Cd4AsPCl2 (P1)

This crystal was modelled from Cd2AsCl (P3m1; itself made from CdSe by substitution) by making a 1 + 1 superlattice of As and P (10-10) planes (on the ordered crystal's own axes), then rearranging the Cl and As atoms into a pattern of space group P1.

How was it computed?
Structure relaxed by PBEsol in the program VASP. Also run on that structure: the hybrid HSEsol (VASP). Relaxed separately: the machine-learned potential PET-OMat-S+D3(BJ).

Computing times, on virtual CPUs of a shared server
Method | k-points | One run
PBEsol (VASP) | 4×4×4 | 4.8 min on 6 CPUs
LAK (VASP) | 4×4×4 | 4.4 min on 16 CPUs
HSEsol (VASP) | 2×2×2 | 5.2 min on 16 CPUs
PET-OMat-S+D3(BJ) | n/a | under 1 s on 1 CPU
One run is the wall time to compute the 16-atom cell from scratch, at fixed geometry with those k-points, plus any analysis of its bands, orbitals and charges, which differs between methods.

The formation energy's elemental references include orthorhombic P.

What does the calculation predict?
Property | PBEsol | HSEsol | PET-OMat-S+D3(BJ)
Band gap (eV) | 0.29 | 1.04 | n/a
Formation energy (eV/atom) | −0.367 | n/a | −0.432
Volume per atom (Å³) | 27.89 | n/a | 28.27
Bulk modulus (GPa) | n/a | n/a | 20

The PBEsol gap is so narrow that the bands may be crossed or inverted.

What is known of its stability?
At 0 K, PET-OMat-S+D3(BJ) finds no imaginary vibration at the zone centre. In PBEsol another ordering, of space group Pm, lies 49 meV/atom lower.

Where are the atoms?
The crystal is triclinic (P1). Its primitive cell in POSCAR format:
Cd4AsPCl2
1.0
4.3903 6.9981 0.0195
4.2344 -6.9003 0.2303
-4.533 0.0676 -7.5798
Cl As P Cd
4 2 2 8
Direct
0.1589 0.5227 0.6441
0.1458 0.5267 0.1723
0.0668 0.9257 0.4965
0.5137 0.4145 0.4895
0.6771 0.0651 0.6964
0.6954 0.0625 0.1688
0.0432 0.8759 0.986
0.5359 0.4611 0.0203
0.3091 0.8053 0.0175
0.7026 0.2721 0.0008
0.2988 0.7719 0.5068
0.7199 0.1913 0.4732
0.8234 0.8486 0.7156
0.3582 0.3378 0.6985
0.8312 0.8311 0.1441
0.2831 0.2578 0.1028